Relaxed structures: TiAl2

In TiAl2, one Ti atom in 8 was replaced by V, Zr or Ta. All runs used one cell of 24 atoms, in which the atoms and the lattice relaxed.

V substituting for Ti in TiAl2 (I41/amd), 1 in 8, relaxed in r2SCAN:
24
Lattice="-3.9374 3.9343 0 -3.9376 -3.9344 0 1.9688 1.9672 12.0309" pbc="T T T"
Ti -3.938 0 1.871
Ti 0 0 1.857
Al -1.969 -1.967 2.064
Al -1.969 1.967 2.065
Al -5.906 -0.001 3.937
Al -1.969 0.001 3.937
Ti -3.936 -1.969 4.139
Ti -3.939 1.969 4.139
Al -1.969 -1.967 6.027
Al -3.938 0 6.027
Al 0 0 6.028
Al -1.969 1.967 6.024
Ti -3.94 1.967 7.914
Ti 0.002 1.967 7.914
Al -1.969 0.013 8.119
Al -1.969 3.921 8.119
Al -3.938 0 9.958
Al 0 0 9.957
Ti -1.969 -1.967 10.148
V -1.969 1.967 10.181
Al -1.969 0.015 12.003
Al -3.923 1.967 12.001
Al -0.014 1.967 12.001
Al -1.969 3.919 12.003

V substituting for Ti in TiAl2 (I41/amd), 1 in 8, relaxed in PBEsol:
24
Lattice="-3.9228 3.9199 0 -3.9229 -3.92 0 1.9615 1.96 12.0101" pbc="T T T"
Ti -3.923 0 1.867
Ti 0 0 1.853
Al -1.961 -1.96 2.066
Al -1.961 1.96 2.066
Al -5.884 -0.001 3.926
Al -1.961 0.001 3.926
Ti -3.92 -1.962 4.132
Ti -3.925 1.962 4.132
Al -1.961 -1.96 6.013
Al -3.923 0 6.019
Al 0 0 6.019
Al -1.961 1.96 6.01
Ti -3.926 1.96 7.898
Ti 0.004 1.96 7.898
Al -1.962 0.016 8.108
Al -1.961 3.904 8.108
Al -3.923 0 9.936
Al 0 0 9.936
Ti -1.961 -1.96 10.129
V -1.961 1.96 10.169
Al -1.961 0.014 11.981
Al -3.91 1.96 11.984
Al -0.012 1.96 11.984
Al -1.962 3.906 11.981

Zr substituting for Ti in TiAl2 (I41/amd), 1 in 8, relaxed in r2SCAN:
24
Lattice="-3.9724 3.9741 0 -3.9725 -3.9742 0 1.9862 1.9871 12.1634" pbc="T T T"
Al -3.972 -2.012 0.053
Al -5.981 0 0.05
Al -1.964 0 0.05
Al -3.972 2.012 0.053
Ti -3.972 0 1.915
Ti 0 0 1.932
Al -1.986 -1.987 2.12
Al -1.986 1.987 2.119
Al -5.958 0 3.98
Al -1.987 0 3.98
Ti -3.974 -1.986 4.181
Ti -3.971 1.986 4.181
Al -1.986 -1.987 6.059
Al -3.972 0 6.06
Al 0 0 6.06
Al -1.986 1.987 6.067
Ti -3.981 1.987 7.937
Ti 0.008 1.988 7.937
Al -1.986 -0.021 8.139
Al -1.986 3.995 8.139
Al -3.972 0 10.044
Al 0 0 10.043
Ti -1.986 -1.987 10.27
Zr -1.986 1.987 10.264

Zr substituting for Ti in TiAl2 (I41/amd), 1 in 8, relaxed in PBEsol:
24
Lattice="-3.9559 3.9588 0 -3.9559 -3.9588 0 1.978 1.9794 12.1325" pbc="T T T"
Al -3.956 -2.004 0.048
Al -3.956 2.004 0.048
Al -5.954 0 0.051
Al -1.958 0 0.051
Ti -3.956 0 1.91
Ti 0 0 1.926
Al -1.978 -1.979 2.118
Al -1.978 1.979 2.117
Al -5.933 0 3.967
Al -1.979 0 3.967
Ti -3.958 -1.979 4.171
Ti -3.954 1.979 4.171
Al -1.978 -1.979 6.042
Al -3.956 0 6.048
Al 0 0 6.048
Al -1.978 1.979 6.049
Ti -3.963 1.979 7.918
Ti 0.007 1.98 7.918
Al -1.978 -0.022 8.123
Al -1.978 3.981 8.123
Al -3.956 0 10.015
Al 0 0 10.015
Ti -1.978 -1.979 10.245
Zr -1.978 1.979 10.236

Ta substituting for Ti in TiAl2 (I41/amd), 1 in 8, relaxed in r2SCAN:
24
Lattice="-3.9465 3.9539 0 -3.9467 -3.9541 0 1.9733 1.977 12.0941" pbc="T T T"
Al -3.947 -1.983 0.014
Al -5.924 0 0.013
Al -1.969 0 0.013
Al -3.947 1.983 0.014
Ti -3.947 0 1.891
Ti 0 0 1.886
Al -1.973 -1.977 2.093
Al -1.973 1.977 2.093
Al -5.92 -0.001 3.958
Al -1.974 0.001 3.958
Ti -3.945 -1.978 4.161
Ti -3.948 1.978 4.161
Al -1.973 -1.977 6.043
Al -3.947 0 6.045
Al 0 0 6.045
Al -1.973 1.977 6.037
Ti -3.94 1.977 7.928
Ti -0.006 1.977 7.928
Al -1.973 -0.011 8.127
Al -1.973 3.965 8.127
Al -3.947 0 9.994
Al 0 0 9.994
Ti -1.973 -1.977 10.21
Ta -1.973 1.977 10.211

Ta substituting for Ti in TiAl2 (I41/amd), 1 in 8, relaxed in PBEsol:
24
Lattice="-3.9315 3.94 0 -3.9317 -3.9402 0 1.9658 1.9701 12.0716" pbc="T T T"
Al -3.932 -1.977 0.012
Al -5.901 0 0.016
Al -1.962 0 0.016
Al -3.932 1.976 0.012
Ti -3.932 0 1.888
Ti 0 0 1.882
Al -1.966 -1.97 2.094
Al -1.966 1.97 2.093
Al -5.897 -0.001 3.947
Al -1.966 0.001 3.947
Ti -3.93 -1.971 4.154
Ti -3.934 1.971 4.154
Al -1.966 -1.97 6.029
Al -3.932 0 6.036
Al 0 0 6.036
Al -1.966 1.97 6.023
Ti -3.924 1.97 7.913
Ti -0.007 1.97 7.913
Al -1.966 -0.013 8.114
Al -1.966 3.953 8.114
Al -3.932 0 9.972
Al 0 0 9.972
Ti -1.966 -1.97 10.192
Ta -1.966 1.97 10.19
